Relaxed structures: C16H30Si2

Hydrostatic pressure was applied to C16H30Si2. The atoms and the lattice relaxed at each pressure.

C16H30Si2 (P-1), relaxed in r2SCAN+D3(BJ) (our DFT code) (doubtful: two programs disagree under rVV10):
{"group": "P-1", "cell": {"a": 6.209, "b": 8.803, "c": 8.815, "alpha": 70.36, "beta": 84.4, "gamma": 72.05}, "sites": [["C", "2i", 0.0931, 0.7239, 0.1381], ["C", "2i", 0.1221, 0.8545, 0.2028], ["C", "2i", 0.1438, 0.7191, 0.6988], ["C", "2i", 0.1458, 0.277, 0.8773], ["C", "2i", 0.2675, 0.6141, 0.101], ["C", "2i", 0.384, 0.3468, 0.4426], ["C", "2i", 0.4436, 0.4944, 0.0791], ["C", "2i", 0.4742, 0.8895, 0.7593], ["H", "2i", 0.0188, 0.9811, 0.1355], ["H", "2i", 0.0415, 0.7176, 0.8067], ["H", "2i", 0.065, 0.8296, 0.3279], ["H", "2i", 0.071, 0.8391, 0.6049], ["H", "2i", 0.1302, 0.6179, 0.6587], ["H", "2i", 0.1528, 0.3732, 0.9268], ["H", "2i", 0.2162, 0.3313, 0.4437], ["H", "2i", 0.228, 0.2992, 0.7597], ["H", "2i", 0.246, 0.1543, 0.9552], ["H", "2i", 0.2982, 0.8539, 0.1993], ["H", "2i", 0.3485, 0.1138, 0.2431], ["H", "2i", 0.3621, 0.4743, 0.4434], ["H", "2i", 0.3857, 0.0002, 0.6614], ["H", "2i", 0.4017, 0.9055, 0.8727], ["H", "2i", 0.472, 0.2581, 0.5534], ["Si", "2i", 0.4476, 0.6929, 0.7352]]}

C16H30Si2 (P-1), relaxed in rVV10 (our DFT code) (doubtful: two programs disagree under rVV10):
{"group": "P-1", "cell": {"a": 6.215, "b": 8.767, "c": 8.811, "alpha": 70.63, "beta": 72.1, "gamma": 84.92}, "sites": [["C", "2i", 0.092, 0.1395, 0.7246], ["C", "2i", 0.1206, 0.2056, 0.856], ["C", "2i", 0.1406, 0.6933, 0.7223], ["C", "2i", 0.1478, 0.8765, 0.2774], ["C", "2i", 0.2673, 0.1017, 0.6149], ["C", "2i", 0.3827, 0.4465, 0.3457], ["C", "2i", 0.4438, 0.0796, 0.4945], ["C", "2i", 0.4747, 0.7584, 0.8917], ["H", "2i", 0.0197, 0.1354, 0.9837], ["H", "2i", 0.0373, 0.8014, 0.7232], ["H", "2i", 0.0598, 0.3308, 0.8333], ["H", "2i", 0.0687, 0.597, 0.8421], ["H", "2i", 0.1257, 0.6539, 0.6198], ["H", "2i", 0.154, 0.9288, 0.3731], ["H", "2i", 0.2132, 0.4444, 0.3322], ["H", "2i", 0.2285, 0.7575, 0.3026], ["H", "2i", 0.2513, 0.9534, 0.1539], ["H", "2i", 0.2981, 0.2055, 0.8536], ["H", "2i", 0.3465, 0.241, 0.1133], ["H", "2i", 0.3624, 0.4492, 0.4731], ["H", "2i", 0.3884, 0.6581, 0.0029], ["H", "2i", 0.3998, 0.8718, 0.9092], ["H", "2i", 0.4691, 0.559, 0.2549], ["Si", "2i", 0.4468, 0.7326, 0.6943]]}

C16H30Si2 (P-1), relaxed in HSE06+D3(BJ) (our DFT code):
{"group": "P-1", "cell": {"a": 6.272, "b": 8.816, "c": 8.947, "alpha": 70.56, "beta": 71.76, "gamma": 84.31}, "sites": [["C", "2i", 0.0996, 0.1407, 0.7194], ["C", "2i", 0.1293, 0.2051, 0.8474], ["C", "2i", 0.1365, 0.8746, 0.2808], ["C", "2i", 0.1479, 0.698, 0.7214], ["C", "2i", 0.2718, 0.1033, 0.6108], ["C", "2i", 0.3813, 0.4406, 0.3452], ["C", "2i", 0.4452, 0.0793, 0.4934], ["C", "2i", 0.4751, 0.7642, 0.8847], ["H", "2i", 0.0308, 0.1358, 0.9724], ["H", "2i", 0.0447, 0.8041, 0.7263], ["H", "2i", 0.0689, 0.3289, 0.8258], ["H", "2i", 0.0797, 0.6008, 0.8372], ["H", "2i", 0.1331, 0.6624, 0.6194], ["H", "2i", 0.1431, 0.9246, 0.3752], ["H", "2i", 0.211, 0.4342, 0.3404], ["H", "2i", 0.2177, 0.7571, 0.3029], ["H", "2i", 0.2364, 0.9517, 0.16], ["H", "2i", 0.3045, 0.204, 0.8437], ["H", "2i", 0.3488, 0.2328, 0.1217], ["H", "2i", 0.37, 0.4489, 0.4663], ["H", "2i", 0.3936, 0.6644, 0.9936], ["H", "2i", 0.3968, 0.8755, 0.9022], ["H", "2i", 0.4601, 0.5508, 0.2504], ["Si", "2i", 0.4487, 0.7368, 0.6927]]}

C16H30Si2 (P-1), at 0.5 GPa, relaxed in r2SCAN+D3(BJ) (our DFT code) (doubtful: two programs disagree under rVV10):
{"group": "P-1", "cell": {"a": 6.047, "b": 8.645, "c": 8.73, "alpha": 69.68, "beta": 84.19, "gamma": 72.55}, "sites": [["C", "2i", 0.0832, 0.7283, 0.1357], ["C", "2i", 0.1155, 0.8591, 0.2023], ["C", "2i", 0.1378, 0.7174, 0.6966], ["C", "2i", 0.1618, 0.2711, 0.8825], ["C", "2i", 0.261, 0.6167, 0.0993], ["C", "2i", 0.3807, 0.3512, 0.449], ["C", "2i", 0.4408, 0.4945, 0.0795], ["C", "2i", 0.4771, 0.8967, 0.7454], ["H", "2i", 0.0105, 0.9887, 0.1357], ["H", "2i", 0.0342, 0.7163, 0.8064], ["H", "2i", 0.0587, 0.8305, 0.3297], ["H", "2i", 0.0629, 0.839, 0.6001], ["H", "2i", 0.1221, 0.6132, 0.6593], ["H", "2i", 0.1693, 0.3675, 0.9337], ["H", "2i", 0.213, 0.3258, 0.4588], ["H", "2i", 0.2488, 0.2954, 0.7642], ["H", "2i", 0.2611, 0.1452, 0.9618], ["H", "2i", 0.2963, 0.8586, 0.1977], ["H", "2i", 0.3418, 0.1035, 0.2617], ["H", "2i", 0.3499, 0.4847, 0.4406], ["H", "2i", 0.3831, 0.0074, 0.6457], ["H", "2i", 0.4062, 0.9142, 0.86], ["H", "2i", 0.4777, 0.2693, 0.5612], ["Si", "2i", 0.4492, 0.6934, 0.7294]]}

C16H30Si2 (P-1), at 0.5 GPa, relaxed in rVV10 (our DFT code) (doubtful: two programs disagree under rVV10):
{"group": "P-1", "cell": {"a": 6.091, "b": 8.637, "c": 8.716, "alpha": 69.96, "beta": 84.18, "gamma": 72.33}, "sites": [["C", "2i", 0.078, 0.7301, 0.135], ["C", "2i", 0.105, 0.8612, 0.2053], ["C", "2i", 0.144, 0.7208, 0.6899], ["C", "2i", 0.1651, 0.2708, 0.8863], ["C", "2i", 0.2581, 0.6189, 0.0979], ["C", "2i", 0.3694, 0.357, 0.4506], ["C", "2i", 0.4388, 0.4953, 0.0791], ["C", "2i", 0.4855, 0.8983, 0.7415], ["H", "2i", 0.0045, 0.9925, 0.136], ["H", "2i", 0.0372, 0.728, 0.7976], ["H", "2i", 0.0391, 0.8343, 0.3314], ["H", "2i", 0.0748, 0.8401, 0.5882], ["H", "2i", 0.1268, 0.6129, 0.6575], ["H", "2i", 0.1685, 0.3662, 0.942], ["H", "2i", 0.1989, 0.3369, 0.4564], ["H", "2i", 0.2532, 0.2992, 0.7678], ["H", "2i", 0.2668, 0.1435, 0.9638], ["H", "2i", 0.2858, 0.8582, 0.2077], ["H", "2i", 0.3326, 0.1043, 0.2631], ["H", "2i", 0.344, 0.4908, 0.4429], ["H", "2i", 0.3951, 0.0089, 0.6392], ["H", "2i", 0.4115, 0.9192, 0.8554], ["H", "2i", 0.461, 0.2726, 0.5652], ["Si", "2i", 0.456, 0.693, 0.7267]]}

C16H30Si2 (P-1), at 0.5 GPa, relaxed in HSE06+D3(BJ) (our DFT code):
{"group": "P-1", "cell": {"a": 6.127, "b": 8.702, "c": 8.735, "alpha": 70.06, "beta": 72.12, "gamma": 84.49}, "sites": [["C", "2i", 0.089, 0.1376, 0.7248], ["C", "2i", 0.1193, 0.204, 0.8546], ["C", "2i", 0.1417, 0.6932, 0.7218], ["C", "2i", 0.1516, 0.8802, 0.276], ["C", "2i", 0.2653, 0.1011, 0.6143], ["C", "2i", 0.3791, 0.4475, 0.3494], ["C", "2i", 0.4428, 0.0797, 0.4938], ["C", "2i", 0.4775, 0.7509, 0.8932], ["H", "2i", 0.0168, 0.1353, 0.983], ["H", "2i", 0.0382, 0.8016, 0.7254], ["H", "2i", 0.0604, 0.3303, 0.829], ["H", "2i", 0.0704, 0.5945, 0.8407], ["H", "2i", 0.1258, 0.6582, 0.6172], ["H", "2i", 0.1572, 0.932, 0.3718], ["H", "2i", 0.2091, 0.4484, 0.334], ["H", "2i", 0.2356, 0.7616, 0.3008], ["H", "2i", 0.2531, 0.9588, 0.1518], ["H", "2i", 0.298, 0.2019, 0.8526], ["H", "2i", 0.3428, 0.2506, 0.1109], ["H", "2i", 0.3578, 0.4457, 0.4785], ["H", "2i", 0.3897, 0.6494, 0.0035], ["H", "2i", 0.4024, 0.8643, 0.9115], ["H", "2i", 0.4676, 0.5609, 0.2608], ["Si", "2i", 0.4494, 0.7303, 0.6941]]}

C16H30Si2 (P-1), at 1 GPa, relaxed in r2SCAN+D3(BJ) (our DFT code) (doubtful: two programs disagree under rVV10):
{"group": "P-1", "cell": {"a": 5.987, "b": 8.522, "c": 8.667, "alpha": 69.49, "beta": 83.8, "gamma": 72.53}, "sites": [["C", "2i", 0.0738, 0.7314, 0.1342], ["C", "2i", 0.1031, 0.8621, 0.2046], ["C", "2i", 0.1415, 0.717, 0.6927], ["C", "2i", 0.1719, 0.268, 0.8884], ["C", "2i", 0.2552, 0.6192, 0.0974], ["C", "2i", 0.3705, 0.3579, 0.4509], ["C", "2i", 0.4376, 0.4949, 0.0793], ["C", "2i", 0.4834, 0.9009, 0.7376], ["H", "2i", 0.0038, 0.995, 0.1353], ["H", "2i", 0.0352, 0.8341, 0.3308], ["H", "2i", 0.0357, 0.7139, 0.8036], ["H", "2i", 0.066, 0.8409, 0.5962], ["H", "2i", 0.1279, 0.6117, 0.6538], ["H", "2i", 0.1756, 0.3637, 0.9438], ["H", "2i", 0.1981, 0.3371, 0.4595], ["H", "2i", 0.2632, 0.2961, 0.7703], ["H", "2i", 0.2714, 0.1393, 0.9671], ["H", "2i", 0.2863, 0.8575, 0.2072], ["H", "2i", 0.3337, 0.099, 0.2702], ["H", "2i", 0.3459, 0.4931, 0.4408], ["H", "2i", 0.3889, 0.0117, 0.6361], ["H", "2i", 0.4107, 0.9207, 0.8524], ["H", "2i", 0.4641, 0.2738, 0.5652], ["Si", "2i", 0.4552, 0.6931, 0.7261]]}

C16H30Si2 (P-1), at 1 GPa, relaxed in rVV10 (our DFT code) (doubtful: two programs disagree under rVV10):
{"group": "P-1", "cell": {"a": 6.002, "b": 8.555, "c": 8.665, "alpha": 69.61, "beta": 83.85, "gamma": 72.48}, "sites": [["C", "2i", 0.0716, 0.7324, 0.1347], ["C", "2i", 0.1008, 0.8627, 0.2068], ["C", "2i", 0.1407, 0.7183, 0.6894], ["C", "2i", 0.1747, 0.2665, 0.8892], ["C", "2i", 0.2539, 0.6201, 0.0974], ["C", "2i", 0.3672, 0.3585, 0.4535], ["C", "2i", 0.437, 0.4953, 0.0793], ["C", "2i", 0.4849, 0.9018, 0.7369], ["H", "2i", 0.0029, 0.9964, 0.1369], ["H", "2i", 0.0315, 0.8347, 0.3335], ["H", "2i", 0.0345, 0.7145, 0.8011], ["H", "2i", 0.0644, 0.8428, 0.5927], ["H", "2i", 0.1276, 0.6129, 0.6493], ["H", "2i", 0.178, 0.3621, 0.9457], ["H", "2i", 0.1938, 0.3382, 0.4613], ["H", "2i", 0.2676, 0.295, 0.7709], ["H", "2i", 0.2741, 0.1372, 0.9683], ["H", "2i", 0.285, 0.8574, 0.2104], ["H", "2i", 0.3314, 0.0984, 0.2711], ["H", "2i", 0.3432, 0.4938, 0.4439], ["H", "2i", 0.3898, 0.0129, 0.635], ["H", "2i", 0.4122, 0.9216, 0.8526], ["H", "2i", 0.4604, 0.2739, 0.5687], ["Si", "2i", 0.4562, 0.6934, 0.7245]]}

C16H30Si2 (P-1), at 1 GPa, relaxed in HSE06+D3(BJ) (our DFT code):
{"group": "P-1", "cell": {"a": 6.02, "b": 8.574, "c": 8.641, "alpha": 69.81, "beta": 84.1, "gamma": 72.41}, "sites": [["C", "2i", 0.0786, 0.7291, 0.1352], ["C", "2i", 0.1081, 0.8599, 0.2042], ["C", "2i", 0.142, 0.7196, 0.691], ["C", "2i", 0.165, 0.2718, 0.8857], ["C", "2i", 0.2586, 0.6172, 0.0991], ["C", "2i", 0.3716, 0.3553, 0.4508], ["C", "2i", 0.4396, 0.4944, 0.0797], ["C", "2i", 0.4831, 0.8987, 0.7415], ["H", "2i", 0.0084, 0.9913, 0.1343], ["H", "2i", 0.0368, 0.7187, 0.8013], ["H", "2i", 0.0429, 0.8336, 0.3307], ["H", "2i", 0.0685, 0.842, 0.5935], ["H", "2i", 0.128, 0.6145, 0.6528], ["H", "2i", 0.1689, 0.3676, 0.9404], ["H", "2i", 0.2004, 0.3351, 0.4569], ["H", "2i", 0.253, 0.2999, 0.7668], ["H", "2i", 0.2664, 0.1446, 0.9639], ["H", "2i", 0.2902, 0.8562, 0.2052], ["H", "2i", 0.3347, 0.103, 0.2649], ["H", "2i", 0.3468, 0.489, 0.4423], ["H", "2i", 0.3905, 0.0092, 0.6397], ["H", "2i", 0.4103, 0.9182, 0.8564], ["H", "2i", 0.4639, 0.2707, 0.5652], ["Si", "2i", 0.4541, 0.6938, 0.7267]]}

C16H30Si2 (P-1), at 1.5 GPa, relaxed in r2SCAN+D3(BJ) (our DFT code) (doubtful: two programs disagree under rVV10):
{"group": "P-1", "cell": {"a": 5.91, "b": 8.425, "c": 8.622, "alpha": 69.22, "beta": 83.69, "gamma": 72.72}, "sites": [["C", "2i", 0.0678, 0.7338, 0.1333], ["C", "2i", 0.0981, 0.8647, 0.2051], ["C", "2i", 0.1396, 0.7167, 0.6912], ["C", "2i", 0.1803, 0.2653, 0.8908], ["C", "2i", 0.2514, 0.6207, 0.0967], ["C", "2i", 0.3674, 0.3609, 0.4532], ["C", "2i", 0.4358, 0.4949, 0.0794], ["C", "2i", 0.4852, 0.9051, 0.7313], ["H", "2i", 0.0009, 0.0004, 0.8643], ["H", "2i", 0.0289, 0.8352, 0.332], ["H", "2i", 0.0326, 0.7144, 0.8027], ["H", "2i", 0.0636, 0.8415, 0.5931], ["H", "2i", 0.1252, 0.6093, 0.6541], ["H", "2i", 0.1834, 0.3605, 0.9482], ["H", "2i", 0.1943, 0.3362, 0.466], ["H", "2i", 0.2742, 0.296, 0.7724], ["H", "2i", 0.2798, 0.1343, 0.9692], ["H", "2i", 0.2838, 0.8596, 0.208], ["H", "2i", 0.3301, 0.0931, 0.2793], ["H", "2i", 0.3393, 0.4991, 0.4384], ["H", "2i", 0.3872, 0.0161, 0.6295], ["H", "2i", 0.4139, 0.9253, 0.8469], ["H", "2i", 0.465, 0.2801, 0.5679], ["Si", "2i", 0.457, 0.6938, 0.7233]]}

C16H30Si2 (P-1), at 1.5 GPa, relaxed in rVV10 (VASP) (doubtful: two programs disagree under rVV10):
{"group": "P-1", "cell": {"a": 5.906, "b": 8.42, "c": 8.599, "alpha": 69.25, "beta": 83.98, "gamma": 72.7}, "sites": [["C", "2i", 0.0648, 0.7355, 0.1335], ["C", "2i", 0.0949, 0.8663, 0.2076], ["C", "2i", 0.1365, 0.7184, 0.6877], ["C", "2i", 0.1848, 0.2633, 0.8928], ["C", "2i", 0.2495, 0.6221, 0.0963], ["C", "2i", 0.3652, 0.3617, 0.4566], ["C", "2i", 0.4353, 0.4953, 0.0795], ["C", "2i", 0.486, 0.9082, 0.7282], ["H", "2i", 0.0042, 0.9974, 0.8624], ["H", "2i", 0.0249, 0.8364, 0.3354], ["H", "2i", 0.0297, 0.7162, 0.8003], ["H", "2i", 0.0597, 0.8443, 0.5885], ["H", "2i", 0.1216, 0.6103, 0.65], ["H", "2i", 0.1864, 0.3584, 0.9523], ["H", "2i", 0.1916, 0.336, 0.4694], ["H", "2i", 0.2796, 0.2955, 0.7741], ["H", "2i", 0.2821, 0.8604, 0.212], ["H", "2i", 0.286, 0.1311, 0.9716], ["H", "2i", 0.3279, 0.0903, 0.2829], ["H", "2i", 0.3355, 0.5015, 0.4402], ["H", "2i", 0.3861, 0.0201, 0.6257], ["H", "2i", 0.4158, 0.9283, 0.8451], ["H", "2i", 0.4639, 0.2816, 0.5729], ["Si", "2i", 0.4572, 0.6947, 0.7209]]}

C16H30Si2 (P-1), at 1.5 GPa, relaxed in HSE06+D3(BJ) (our DFT code):
{"group": "P-1", "cell": {"a": 5.936, "b": 8.472, "c": 8.592, "alpha": 69.53, "beta": 84.05, "gamma": 72.64}, "sites": [["C", "2i", 0.0729, 0.7317, 0.1343], ["C", "2i", 0.1043, 0.8627, 0.2046], ["C", "2i", 0.1383, 0.7192, 0.6902], ["C", "2i", 0.1738, 0.2684, 0.8884], ["C", "2i", 0.2549, 0.6186, 0.0984], ["C", "2i", 0.3701, 0.3576, 0.4536], ["C", "2i", 0.4379, 0.4943, 0.0798], ["C", "2i", 0.4836, 0.9034, 0.7353], ["H", "2i", 0.0043, 0.9961, 0.1347], ["H", "2i", 0.0322, 0.7193, 0.8013], ["H", "2i", 0.0383, 0.8349, 0.332], ["H", "2i", 0.0635, 0.8423, 0.5908], ["H", "2i", 0.1235, 0.6116, 0.6541], ["H", "2i", 0.1772, 0.3638, 0.9452], ["H", "2i", 0.1983, 0.3332, 0.4643], ["H", "2i", 0.2643, 0.2983, 0.7693], ["H", "2i", 0.2753, 0.1391, 0.9668], ["H", "2i", 0.2892, 0.858, 0.2061], ["H", "2i", 0.3323, 0.0962, 0.2738], ["H", "2i", 0.3415, 0.4946, 0.4406], ["H", "2i", 0.3871, 0.0142, 0.6332], ["H", "2i", 0.4119, 0.923, 0.851], ["H", "2i", 0.4673, 0.2762, 0.5684], ["Si", "2i", 0.4546, 0.6947, 0.7241]]}

C16H30Si2 (P-1), at 2 GPa, relaxed in r2SCAN+D3(BJ) (our DFT code) (doubtful: two programs disagree under rVV10):
{"group": "P-1", "cell": {"a": 5.828, "b": 8.364, "c": 8.574, "alpha": 68.94, "beta": 83.83, "gamma": 73.04}, "sites": [["C", "2i", 0.0653, 0.7357, 0.1329], ["C", "2i", 0.0995, 0.8664, 0.2049], ["C", "2i", 0.1339, 0.716, 0.6919], ["C", "2i", 0.1865, 0.2622, 0.8921], ["C", "2i", 0.2496, 0.6216, 0.0964], ["C", "2i", 0.3686, 0.3604, 0.4569], ["C", "2i", 0.4352, 0.4949, 0.0798], ["C", "2i", 0.4835, 0.9082, 0.727], ["H", "2i", 0.0027, 0.9978, 0.8632], ["H", "2i", 0.0276, 0.7182, 0.8039], ["H", "2i", 0.0347, 0.8346, 0.3339], ["H", "2i", 0.0572, 0.8395, 0.5903], ["H", "2i", 0.1156, 0.6055, 0.6601], ["H", "2i", 0.1907, 0.3561, 0.9516], ["H", "2i", 0.1992, 0.3258, 0.4765], ["H", "2i", 0.2807, 0.2956, 0.773], ["H", "2i", 0.2871, 0.1296, 0.9697], ["H", "2i", 0.2876, 0.8626, 0.2047], ["H", "2i", 0.3296, 0.5015, 0.4373], ["H", "2i", 0.3307, 0.0866, 0.2872], ["H", "2i", 0.3796, 0.0198, 0.6265], ["H", "2i", 0.4158, 0.926, 0.8447], ["H", "2i", 0.4742, 0.2861, 0.5706], ["Si", "2i", 0.4559, 0.6943, 0.721]]}

C16H30Si2 (P-1), at 2 GPa, relaxed in rVV10 (our DFT code) (doubtful: two programs disagree under rVV10):
{"group": "P-1", "cell": {"a": 5.855, "b": 8.392, "c": 8.586, "alpha": 69.08, "beta": 83.97, "gamma": 72.96}, "sites": [["C", "2i", 0.0635, 0.737, 0.1326], ["C", "2i", 0.0961, 0.8672, 0.207], ["C", "2i", 0.1335, 0.7175, 0.6886], ["C", "2i", 0.1884, 0.2614, 0.8937], ["C", "2i", 0.2485, 0.6228, 0.0959], ["C", "2i", 0.3656, 0.3619, 0.4586], ["C", "2i", 0.4346, 0.4954, 0.0796], ["C", "2i", 0.4853, 0.9095, 0.7254], ["H", "2i", 0.0051, 0.9961, 0.8616], ["H", "2i", 0.0265, 0.7209, 0.8007], ["H", "2i", 0.0285, 0.8352, 0.3359], ["H", "2i", 0.0577, 0.8414, 0.586], ["H", "2i", 0.1151, 0.6064, 0.6568], ["H", "2i", 0.191, 0.3544, 0.9557], ["H", "2i", 0.1963, 0.3266, 0.4779], ["H", "2i", 0.2826, 0.2972, 0.7743], ["H", "2i", 0.2847, 0.8623, 0.2095], ["H", "2i", 0.2909, 0.128, 0.9701], ["H", "2i", 0.3245, 0.504, 0.4377], ["H", "2i", 0.3285, 0.0854, 0.2903], ["H", "2i", 0.3795, 0.0212, 0.6248], ["H", "2i", 0.4195, 0.9277, 0.8439], ["H", "2i", 0.4709, 0.2889, 0.5734], ["Si", "2i", 0.457, 0.6946, 0.7195]]}

C16H30Si2 (P-1), at 2 GPa, relaxed in HSE06+D3(BJ) (our DFT code):
{"group": "P-1", "cell": {"a": 5.853, "b": 8.404, "c": 8.553, "alpha": 69.21, "beta": 84.01, "gamma": 72.88}, "sites": [["C", "2i", 0.0687, 0.7339, 0.1335], ["C", "2i", 0.103, 0.8646, 0.2044], ["C", "2i", 0.134, 0.7181, 0.6903], ["C", "2i", 0.1816, 0.2649, 0.8903], ["C", "2i", 0.252, 0.6196, 0.098], ["C", "2i", 0.37, 0.3583, 0.4565], ["C", "2i", 0.4367, 0.4943, 0.0801], ["C", "2i", 0.483, 0.9067, 0.7304], ["H", "2i", 0.001, 0.9994, 0.1355], ["H", "2i", 0.0278, 0.72, 0.8022], ["H", "2i", 0.0391, 0.8345, 0.3335], ["H", "2i", 0.0583, 0.8412, 0.5889], ["H", "2i", 0.1175, 0.6083, 0.6572], ["H", "2i", 0.1861, 0.3595, 0.9487], ["H", "2i", 0.1998, 0.3268, 0.473], ["H", "2i", 0.2738, 0.2969, 0.7707], ["H", "2i", 0.283, 0.1336, 0.9684], ["H", "2i", 0.2904, 0.8606, 0.2038], ["H", "2i", 0.3313, 0.0903, 0.2821], ["H", "2i", 0.3339, 0.4981, 0.4387], ["H", "2i", 0.3814, 0.018, 0.6291], ["H", "2i", 0.4142, 0.9247, 0.8479], ["H", "2i", 0.4736, 0.2819, 0.5708], ["Si", "2i", 0.4544, 0.6951, 0.7217]]}
